Relaxed structures: Cu2HgSiSe4

Hydrostatic pressure was applied to Cu2HgSiSe4. The atoms and the lattice relaxed at each pressure.

Cu2HgSiSe4 (I-4), relaxed in PBEsol (Quantum ESPRESSO):
{"group": "I-4", "cell": {"a": 5.605, "c": 11.254}, "sites": [["Cu", "2a", 0, 0, 0], ["Cu", "2d", 0, 0.5, 0.75], ["Hg", "2c", 0, 0.5, 0.25], ["Se", "8g", 0.2223, 0.2639, 0.6143], ["Si", "2b", 0, 0, 0.5]]}

Cu2HgSiSe4 (I-4), at 1 GPa, relaxed in PBEsol (Quantum ESPRESSO):
{"group": "I-4", "cell": {"a": 5.58, "c": 11.202}, "sites": [["Cu", "2a", 0, 0, 0], ["Cu", "2d", 0, 0.5, 0.75], ["Hg", "2c", 0, 0.5, 0.25], ["Se", "8g", 0.2225, 0.2642, 0.6144], ["Si", "2b", 0, 0, 0.5]]}

Cu2HgSiSe4 (I-4), at 2 GPa, relaxed in PBEsol (Quantum ESPRESSO):
{"group": "I-4", "cell": {"a": 5.555, "c": 11.154}, "sites": [["Cu", "2a", 0, 0, 0], ["Cu", "2d", 0, 0.5, 0.75], ["Hg", "2c", 0, 0.5, 0.25], ["Se", "8g", 0.2227, 0.2646, 0.6144], ["Si", "2b", 0, 0, 0.5]]}

Cu2HgSiSe4 (I-4), at 4 GPa, relaxed in PBEsol (Quantum ESPRESSO):
{"group": "I-4", "cell": {"a": 5.513, "c": 11.071}, "sites": [["Cu", "2a", 0, 0, 0], ["Cu", "2d", 0, 0.5, 0.75], ["Hg", "2c", 0, 0.5, 0.25], ["Se", "8g", 0.2231, 0.2653, 0.6144], ["Si", "2b", 0, 0, 0.5]]}
